Relaxed structures: ScCu2Al3

In ScCu2Al3, a fraction x of the Cu atoms was replaced by Ag. Every composition used one cell of 12 atoms with 4 of these sites, and the atoms and the lattice relaxed.

Sc2Cu3AgAl6 (P-6m2), relaxed in PBEsol (VASP):
{"group": "P-6m2", "cell": {"a": 5.231, "c": 8.119}, "sites": [["Ag", "1a", 0, 0, 0], ["Al", "6n", 0.1682, 0.3364, 0.2581], ["Cu", "1b", 0, 0, 0.5], ["Cu", "1c", "1/3", "2/3", 0], ["Cu", "1d", "1/3", "2/3", 0.5], ["Sc", "1e", "2/3", "1/3", 0], ["Sc", "1f", "2/3", "1/3", 0.5]]}

ScCuAgAl3 (P63/mmc), unstable to distortion according to a learned potential, relaxed in PBEsol (VASP):
{"group": "P6_3/mmc", "cell": {"a": 5.263, "c": 8.302}, "sites": [["Ag", "2d", "1/3", "2/3", 0.75], ["Al", "6g", 0, 0.5, 0], ["Cu", "2c", "1/3", "2/3", 0.25], ["Sc", "2b", 0, 0, 0.25]]}

Sc2CuAg3Al6 (P-6m2), unstable to distortion according to a learned potential, relaxed in PBEsol (VASP):
{"group": "P-6m2", "cell": {"a": 5.298, "c": 8.44}, "sites": [["Ag", "1c", "1/3", "2/3", 0], ["Ag", "1d", "1/3", "2/3", 0.5], ["Ag", "1e", "2/3", "1/3", 0], ["Al", "6n", 0.5019, 0.0037, 0.2567], ["Cu", "1f", "2/3", "1/3", 0.5], ["Sc", "1a", 0, 0, 0], ["Sc", "1b", 0, 0, 0.5]]}

ScAg2Al3 (P6/mmm), relaxed in PBEsol (VASP):
{"group": "P6/mmm", "cell": {"a": 5.326, "c": 4.301}, "sites": [["Ag", "2c", "1/3", "2/3", 0], ["Al", "3g", 0, 0.5, 0.5], ["Sc", "1a", 0, 0, 0]]}
